Relaxed structures: Cr6InSi

Biaxial strain was applied to Cr6InSi in the (001) plane. Positive strain is tensile. Indices refer to the conventional cell of the ordered crystal (Pm-3). The atoms and the rest of the lattice relaxed, so that the only stress is the imposed one.

Cr6InSi (Pm-3), -2% biaxial strain in the (001) plane, relaxed in r2SCAN (VASP):
{"group": "Pmmm", "cell": {"a": 4.547, "b": 4.547, "c": 4.702}, "sites": [["Cr", "2k", 0.2208, 0.5, 0], ["Cr", "2n", 0, 0.2145, 0.5], ["Cr", "2s", 0.5, 0, 0.2171], ["In", "1h", 0.5, 0.5, 0.5], ["Si", "1a", 0, 0, 0]]}

Cr6InSi (Pm-3), -2% biaxial strain in the (001) plane, relaxed in PBEsol (VASP):
{"group": "Pmmm", "cell": {"a": 4.521, "b": 4.521, "c": 4.674}, "sites": [["Cr", "2k", 0.2307, 0.5, 0], ["Cr", "2n", 0, 0.2251, 0.5], ["Cr", "2s", 0.5, 0, 0.2251], ["In", "1h", 0.5, 0.5, 0.5], ["Si", "1a", 0, 0, 0]]}

Cr6InSi (Pm-3), -1% biaxial strain in the (001) plane, relaxed in r2SCAN (VASP):
{"group": "Pmmm", "cell": {"a": 4.593, "b": 4.593, "c": 4.669}, "sites": [["Cr", "2k", 0.2177, 0.5, 0], ["Cr", "2n", 0, 0.2146, 0.5], ["Cr", "2s", 0.5, 0, 0.216], ["In", "1h", 0.5, 0.5, 0.5], ["Si", "1a", 0, 0, 0]]}

Cr6InSi (Pm-3), -1% biaxial strain in the (001) plane, relaxed in PBEsol (VASP):
{"group": "Pmmm", "cell": {"a": 4.567, "b": 4.567, "c": 4.643}, "sites": [["Cr", "2k", 0.2278, 0.5, 0], ["Cr", "2n", 0, 0.225, 0.5], ["Cr", "2s", 0.5, 0, 0.2251], ["In", "1h", 0.5, 0.5, 0.5], ["Si", "1a", 0, 0, 0]]}

Cr6InSi (Pm-3), +1% biaxial strain in the (001) plane, relaxed in r2SCAN (VASP):
{"group": "Pmmm", "cell": {"a": 4.61, "b": 4.686, "c": 4.686}, "sites": [["Cr", "2k", 0.2119, 0.5, 0], ["Cr", "2n", 0, 0.2108, 0.5], ["Cr", "2s", 0.5, 0, 0.2138], ["In", "1h", 0.5, 0.5, 0.5], ["Si", "1a", 0, 0, 0]]}

Cr6InSi (Pm-3), +1% biaxial strain in the (001) plane, relaxed in PBEsol (VASP):
{"group": "Pmmm", "cell": {"a": 4.586, "b": 4.66, "c": 4.66}, "sites": [["Cr", "2k", 0.2245, 0.5, 0], ["Cr", "2n", 0, 0.222, 0.5], ["Cr", "2s", 0.5, 0, 0.2247], ["In", "1h", 0.5, 0.5, 0.5], ["Si", "1a", 0, 0, 0]]}

Cr6InSi (Pm-3), +2% biaxial strain in the (001) plane, relaxed in r2SCAN (VASP):
{"group": "Pmmm", "cell": {"a": 4.581, "b": 4.732, "c": 4.732}, "sites": [["Cr", "2k", 0.2087, 0.5, 0], ["Cr", "2n", 0, 0.2071, 0.5], ["Cr", "2s", 0.5, 0, 0.2134], ["In", "1h", 0.5, 0.5, 0.5], ["Si", "1a", 0, 0, 0]]}

Cr6InSi (Pm-3), +2% biaxial strain in the (001) plane, relaxed in PBEsol (VASP):
{"group": "Pmmm", "cell": {"a": 4.559, "b": 4.706, "c": 4.706}, "sites": [["Cr", "2k", 0.224, 0.5, 0], ["Cr", "2n", 0, 0.219, 0.5], ["Cr", "2s", 0.5, 0, 0.2245], ["In", "1h", 0.5, 0.5, 0.5], ["Si", "1a", 0, 0, 0]]}

Cr6InSi (Pm-3), +2% biaxial strain in the (001) plane, other dimensions held, relaxed in r2SCAN (VASP):
{"group": "Pmmm", "cell": {"a": 4.639, "b": 4.732, "c": 4.732}, "sites": [["Cr", "2k", 0.2068, 0.5, 0], ["Cr", "2n", 0, 0.206, 0.5], ["Cr", "2s", 0.5, 0, 0.2095], ["In", "1h", 0.5, 0.5, 0.5], ["Si", "1a", 0, 0, 0]]}

Cr6InSi (Pm-3), +2% biaxial strain in the (001) plane, other dimensions held, relaxed in PBEsol (VASP):
{"group": "Pmmm", "cell": {"a": 4.614, "b": 4.706, "c": 4.706}, "sites": [["Cr", "2k", 0.2223, 0.5, 0], ["Cr", "2n", 0, 0.2192, 0.5], ["Cr", "2s", 0.5, 0, 0.2225], ["In", "1h", 0.5, 0.5, 0.5], ["Si", "1a", 0, 0, 0]]}
